Relaxed structures: SnGe2SiO8

In SnGe2SiO8, every Sn atom was replaced by Zr, Hf or W. Each began in the structure of SnGe2SiO8, and the atoms and the lattice relaxed within its symmetry.

ZrGe2SiO8 (C2/m), relaxed in LDA:
{"group": "C2/m", "cell": {"a": 8.682, "b": 5.91, "c": 4.446, "beta": 92.03}, "sites": [["Ge", "4e", 0.25, 0.25, 0], ["O", "4i", 0.1478, 0, 0.1506], ["O", "4i", 0.1602, 0.5, 0.228], ["O", "8j", 0.0957, 0.2834, 0.699], ["Si", "2d", 0, 0.5, 0.5], ["Zr", "2c", 0, 0, 0.5]]}
